Relaxed structures: Ag6Si2O7

In Ag6Si2O7, every Ag atom was replaced by Na, Cu or Au. Each began in the structure of Ag6Si2O7, and the atoms and the lattice relaxed within its symmetry.

Ag6Si2O7 (C2/m), relaxed in r2SCAN:
{"group": "C2/m", "cell": {"a": 12.827, "b": 9.78, "c": 10.598, "beta": 105.83}, "sites": [["Ag", "4i", 0.0382, 0.5, 0.3702], ["Ag", "8j", 0.0062, 0.153, 0.3421], ["Ag", "8j", 0.0812, 0.3586, 0.1443], ["Ag", "8j", 0.1854, 0.1795, 0.8665], ["Ag", "8j", 0.2256, 0.3253, 0.6259], ["O", "2a", 0, 0, 0], ["O", "4i", 0.1271, 0.5, 0.7161], ["O", "4i", 0.2019, 0.5, 0.458], ["O", "4i", 0.2097, 0, 0.0651], ["O", "4i", 0.2481, 0, 0.7755], ["O", "8j", 0.11, 0.1363, 0.2144], ["O", "8j", 0.1132, 0.3613, 0.9309], ["O", "8j", 0.1255, 0.1367, 0.5661], ["Si", "4i", 0.1051, 0, 0.1267], ["Si", "4i", 0.1561, 0.5, 0.8758], ["Si", "4i", 0.1999, 0, 0.6133]]}

Ag6Si2O7 (C2/m), relaxed in PBEsol:
{"group": "C2/m", "cell": {"a": 12.747, "b": 9.707, "c": 10.478, "beta": 105.2}, "sites": [["Ag", "4i", 0.0389, 0.5, 0.371], ["Ag", "8j", 0.0021, 0.1522, 0.3397], ["Ag", "8j", 0.0821, 0.3596, 0.1484], ["Ag", "8j", 0.1868, 0.1812, 0.8668], ["Ag", "8j", 0.2264, 0.3216, 0.6317], ["O", "2a", 0, 0, 0], ["O", "4i", 0.1252, 0.5, 0.7143], ["O", "4i", 0.2006, 0.5, 0.4628], ["O", "4i", 0.2108, 0, 0.0644], ["O", "4i", 0.2462, 0, 0.7755], ["O", "8j", 0.1101, 0.1377, 0.2173], ["O", "8j", 0.1113, 0.3588, 0.9333], ["O", "8j", 0.1248, 0.1385, 0.5615], ["Si", "4i", 0.1052, 0, 0.1275], ["Si", "4i", 0.1537, 0.5, 0.8764], ["Si", "4i", 0.2, 0, 0.6106]]}

Na6Si2O7 (C2/m), relaxed in PBEsol:
{"group": "C2/m", "cell": {"a": 12.526, "b": 9.937, "c": 10.76, "beta": 107.46}, "sites": [["Na", "4i", 0.0732, 0.5, 0.362], ["Na", "8j", 0.061, 0.1412, 0.397], ["Na", "8j", 0.0802, 0.3356, 0.1207], ["Na", "8j", 0.1675, 0.1584, 0.8764], ["Na", "8j", 0.2105, 0.345, 0.6462], ["O", "2a", 0, 0, 0], ["O", "4i", 0.1102, 0.5, 0.7143], ["O", "4i", 0.1935, 0.5, 0.2341], ["O", "4i", 0.2103, 0, 0.0621], ["O", "4i", 0.246, 0, 0.5033], ["O", "8j", 0.1097, 0.3606, 0.9281], ["O", "8j", 0.1112, 0.1358, 0.2162], ["O", "8j", 0.123, 0.1371, 0.6282], ["Si", "4i", 0.1079, 0, 0.1328], ["Si", "4i", 0.1472, 0.5, 0.8742], ["Si", "4i", 0.1997, 0, 0.6329]]}

Cu6Si2O7 (C2/m), unstable to distortion according to a learned potential, relaxed in PBEsol:
{"group": "C2/m", "cell": {"a": 11.92, "b": 8.726, "c": 9.895, "beta": 104.41}, "sites": [["Cu", "4i", 0.0469, 0.5, 0.369], ["Cu", "8j", 0.0067, 0.1588, 0.3449], ["Cu", "8j", 0.0867, 0.3625, 0.1492], ["Cu", "8j", 0.1703, 0.1722, 0.8622], ["Cu", "8j", 0.2208, 0.3224, 0.6465], ["O", "2a", 0, 0, 0], ["O", "4i", 0.1117, 0.5, 0.7032], ["O", "4i", 0.1985, 0.5, 0.4694], ["O", "4i", 0.2183, 0, 0.0642], ["O", "4i", 0.2449, 0, 0.7878], ["O", "8j", 0.0965, 0.3394, 0.9348], ["O", "8j", 0.1169, 0.1548, 0.5637], ["O", "8j", 0.1177, 0.1509, 0.2368], ["Si", "4i", 0.1089, 0, 0.1363], ["Si", "4i", 0.1376, 0.5, 0.8741], ["Si", "4i", 0.1975, 0, 0.6117]]}

Au6Si2O7 (C2/m), unstable to distortion according to a learned potential, relaxed in PBEsol:
{"group": "C2/m", "cell": {"a": 13.451, "b": 10.163, "c": 9.869, "beta": 100.81}, "sites": [["Au", "4i", 0.0119, 0.5, 0.3545], ["Au", "8j", 0.0395, 0.1442, 0.6455], ["Au", "8j", 0.0669, 0.3698, 0.1278], ["Au", "8j", 0.1866, 0.1879, 0.8773], ["Au", "8j", 0.205, 0.2342, 0.3299], ["O", "2a", 0, 0, 0], ["O", "4i", 0.139, 0.5, 0.6923], ["O", "4i", 0.1599, 0.5, 0.4152], ["O", "4i", 0.1971, 0, 0.1043], ["O", "4i", 0.2266, 0, 0.8094], ["O", "8j", 0.076, 0.1307, 0.24], ["O", "8j", 0.1382, 0.3676, 0.9306], ["O", "8j", 0.1756, 0.1379, 0.5733], ["Si", "4i", 0.0856, 0, 0.1428], ["Si", "4i", 0.1771, 0.5, 0.8577], ["Si", "4i", 0.2356, 0, 0.6416]]}

Au6Si2O7 (C2/m), held on the lattice of Ag6Si2O7, relaxed in r2SCAN:
{"group": "C2/m", "cell": {"a": 12.827, "b": 9.78, "c": 10.599, "beta": 105.85}, "sites": [["Au", "4i", 0.041, 0.5, 0.3725], ["Au", "8j", 0.0053, 0.1504, 0.6652], ["Au", "8j", 0.081, 0.3653, 0.1496], ["Au", "8j", 0.1863, 0.1875, 0.8714], ["Au", "8j", 0.2473, 0.2163, 0.3516], ["O", "2a", 0, 0, 0], ["O", "4i", 0.1207, 0.5, 0.7057], ["O", "4i", 0.2026, 0.5, 0.4503], ["O", "4i", 0.211, 0, 0.0834], ["O", "4i", 0.2256, 0, 0.7851], ["O", "8j", 0.1034, 0.133, 0.222], ["O", "8j", 0.1176, 0.3622, 0.9287], ["O", "8j", 0.1273, 0.1401, 0.568], ["Si", "4i", 0.1022, 0, 0.1295], ["Si", "4i", 0.1556, 0.5, 0.8644], ["Si", "4i", 0.2012, 0, 0.6212]]}

Au6Si2O7 (C2/m), held on the lattice of Ag6Si2O7, relaxed in PBEsol:
{"group": "C2/m", "cell": {"a": 12.747, "b": 9.707, "c": 10.478, "beta": 105.2}, "sites": [["Au", "4i", 0.0399, 0.5, 0.38], ["Au", "8j", 0.0061, 0.1497, 0.6666], ["Au", "8j", 0.0841, 0.366, 0.1623], ["Au", "8j", 0.1852, 0.1896, 0.873], ["Au", "8j", 0.249, 0.2179, 0.3526], ["O", "2a", 0, 0, 0], ["O", "4i", 0.1205, 0.5, 0.7064], ["O", "4i", 0.2023, 0.5, 0.4593], ["O", "4i", 0.2138, 0, 0.0792], ["O", "4i", 0.2232, 0, 0.7866], ["O", "8j", 0.1059, 0.1337, 0.2236], ["O", "8j", 0.1127, 0.3604, 0.9343], ["O", "8j", 0.1255, 0.1407, 0.5644], ["Si", "4i", 0.1044, 0, 0.1281], ["Si", "4i", 0.151, 0.5, 0.8676], ["Si", "4i", 0.2032, 0, 0.6204]]}
